Relaxed structures: Hf4Ni4BiSb3

The Sb and Bi atoms of Hf4Ni4BiSb3 were arranged in different patterns on the sites that they share. All patterns used one cell of 24 atoms with 8 of these sites, and the atoms and the lattice relaxed.

Hf4Ni4BiSb3 (Fmm2), relaxed in r2SCAN+D3(BJ):
{"group": "Fmm2", "cell": {"a": 6.303, "b": 8.095, "c": 19.528}, "sites": [["Bi", "4a", 0, 0, 0.301], ["Hf", "8b", 0.25, 0.25, 0.1972], ["Hf", "8d", 0.2499, 0, 0.0504], ["Ni", "4a", 0, 0, 0.1603], ["Ni", "4a", 0, 0, 0.6586], ["Ni", "8c", 0, 0.2492, 0.0898], ["Sb", "4a", 0, 0, 0.7909], ["Sb", "8c", 0, 0.249, 0.9572]]}

Hf4Ni4BiSb3 (Fmm2), relaxed in rVV10:
{"group": "Fmm2", "cell": {"a": 6.438, "b": 8.179, "c": 19.903}, "sites": [["Bi", "4a", 0, 0, 0.3013], ["Hf", "8b", 0.25, 0.25, 0.1967], ["Hf", "8d", 0.2499, 0, 0.5509], ["Ni", "4a", 0, 0, 0.1606], ["Ni", "4a", 0, 0, 0.6592], ["Ni", "8c", 0, 0.2495, 0.0894], ["Sb", "4a", 0, 0, 0.792], ["Sb", "8c", 0, 0.2487, 0.9564]]}

Hf4Ni4BiSb3 (Fmm2), relaxed in r2SCAN+rVV10:
{"group": "Fmm2", "cell": {"a": 6.313, "b": 8.103, "c": 19.628}, "sites": [["Bi", "4a", 0, 0, 0.3002], ["Hf", "8b", 0.25, 0.25, 0.1967], ["Hf", "8d", 0.2499, 0, 0.0509], ["Ni", "4a", 0, 0, 0.1602], ["Ni", "4a", 0, 0, 0.6584], ["Ni", "8c", 0, 0.2492, 0.09], ["Sb", "4a", 0, 0, 0.7901], ["Sb", "8c", 0, 0.2491, 0.9579]]}

Hf4Ni4BiSb3 (Pmm2), relaxed in r2SCAN+D3(BJ):
{"group": "Pmm2", "cell": {"a": 4.044, "b": 6.307, "c": 9.773}, "sites": [["Bi", "1a", 0, 0, 0.6481], ["Hf", "2g", 0, 0.2493, 0.1498], ["Hf", "2h", 0.5, 0.2517, 0.8563], ["Ni", "1a", 0, 0, 0.929], ["Ni", "1b", 0, 0.5, 0.9347], ["Ni", "1c", 0.5, 0, 0.0693], ["Ni", "1d", 0.5, 0.5, 0.0731], ["Sb", "1b", 0, 0.5, 0.6701], ["Sb", "1c", 0.5, 0, 0.3344], ["Sb", "1d", 0.5, 0.5, 0.3381]]}

Hf4Ni4BiSb3 (Pmm2), relaxed in rVV10:
{"group": "Pmm2", "cell": {"a": 4.09, "b": 6.437, "c": 9.959}, "sites": [["Bi", "1a", 0, 0, 0.6474], ["Hf", "2g", 0, 0.2494, 0.1488], ["Hf", "2h", 0.5, 0.2518, 0.8572], ["Ni", "1a", 0, 0, 0.9286], ["Ni", "1b", 0, 0.5, 0.9337], ["Ni", "1c", 0.5, 0, 0.0701], ["Ni", "1d", 0.5, 0.5, 0.0737], ["Sb", "1b", 0, 0.5, 0.6679], ["Sb", "1c", 0.5, 0, 0.3359], ["Sb", "1d", 0.5, 0.5, 0.3394]]}

Hf4Ni4BiSb3 (Pmm2), relaxed in r2SCAN+rVV10:
{"group": "Pmm2", "cell": {"a": 4.048, "b": 6.316, "c": 9.821}, "sites": [["Bi", "1a", 0, 0, 0.6495], ["Hf", "2g", 0, 0.2493, 0.1487], ["Hf", "2h", 0.5, 0.2517, 0.8573], ["Ni", "1a", 0, 0, 0.9293], ["Ni", "1b", 0, 0.5, 0.9351], ["Ni", "1c", 0.5, 0, 0.069], ["Ni", "1d", 0.5, 0.5, 0.0728], ["Sb", "1b", 0, 0.5, 0.6717], ["Sb", "1c", 0.5, 0, 0.333], ["Sb", "1d", 0.5, 0.5, 0.3367]]}

Hf4Ni4BiSb3 (P21/m), unstable to distortion according to a learned potential, relaxed in rVV10:
{"group": "P2_1/m", "cell": {"a": 8.179, "b": 6.439, "c": 10.758, "beta": 112.26}, "sites": [["Bi", "2e", 0.3008, 0.75, 0.8544], ["Hf", "4f", 0.0544, 0.5012, 0.3551], ["Hf", "4f", 0.4497, 0.0012, 0.6467], ["Ni", "2e", 0.1586, 0.25, 0.5688], ["Ni", "2e", 0.162, 0.75, 0.5746], ["Ni", "2e", 0.3396, 0.25, 0.4294], ["Ni", "2e", 0.3407, 0.75, 0.4325], ["Sb", "2e", 0.2063, 0.25, 0.1625], ["Sb", "2e", 0.2065, 0.75, 0.1654], ["Sb", "2e", 0.2895, 0.25, 0.8335]]}

Hf4Ni4BiSb3 (P21/m), unstable to distortion according to a learned potential, relaxed in r2SCAN+rVV10:
{"group": "P2_1/m", "cell": {"a": 8.093, "b": 6.319, "c": 10.613, "beta": 112.33}, "sites": [["Bi", "2e", 0.2996, 0.75, 0.8524], ["Hf", "4f", 0.0543, 0.5013, 0.3551], ["Hf", "4f", 0.4495, 0.0012, 0.6466], ["Ni", "2e", 0.1578, 0.25, 0.5674], ["Ni", "2e", 0.1618, 0.75, 0.574], ["Ni", "2e", 0.3402, 0.25, 0.4303], ["Ni", "2e", 0.3411, 0.75, 0.4336], ["Sb", "2e", 0.2076, 0.25, 0.1653], ["Sb", "2e", 0.2081, 0.75, 0.1684], ["Sb", "2e", 0.288, 0.25, 0.8299]]}

Hf4Ni4BiSb3 (Amm2), relaxed in r2SCAN+D3(BJ):
{"group": "Amm2", "cell": {"a": 3.16, "b": 8.08, "c": 19.491}, "sites": [["Bi", "2b", 0.5, 0, 0.8], ["Hf", "2a", 0, 0, 0.0494], ["Hf", "2a", 0, 0, 0.5514], ["Hf", "4d", 0, 0.2471, 0.1975], ["Ni", "2b", 0.5, 0, 0.1582], ["Ni", "2b", 0.5, 0, 0.6608], ["Ni", "4e", 0.5, 0.2491, 0.5897], ["Sb", "2b", 0.5, 0, 0.2922], ["Sb", "4e", 0.5, 0.248, 0.4569]]}

Hf4Ni4BiSb3 (Amm2), relaxed in rVV10:
{"group": "Amm2", "cell": {"a": 3.228, "b": 8.164, "c": 19.885}, "sites": [["Bi", "2b", 0.5, 0, 0.8007], ["Hf", "2a", 0, 0, 0.05], ["Hf", "2a", 0, 0, 0.5519], ["Hf", "4d", 0, 0.2469, 0.1969], ["Ni", "2b", 0.5, 0, 0.1586], ["Ni", "2b", 0.5, 0, 0.6612], ["Ni", "4e", 0.5, 0.2491, 0.5893], ["Sb", "2b", 0.5, 0, 0.2928], ["Sb", "4e", 0.5, 0.2479, 0.4563]]}

Hf4Ni4BiSb3 (Amm2), relaxed in r2SCAN+rVV10:
{"group": "Amm2", "cell": {"a": 3.165, "b": 8.087, "c": 19.585}, "sites": [["Bi", "2b", 0.5, 0, 0.7993], ["Hf", "2a", 0, 0, 0.05], ["Hf", "2a", 0, 0, 0.5519], ["Hf", "4d", 0, 0.2472, 0.197], ["Ni", "2b", 0.5, 0, 0.1581], ["Ni", "2b", 0.5, 0, 0.6606], ["Ni", "4e", 0.5, 0.2491, 0.5899], ["Sb", "2b", 0.5, 0, 0.2915], ["Sb", "4e", 0.5, 0.2482, 0.4575]]}
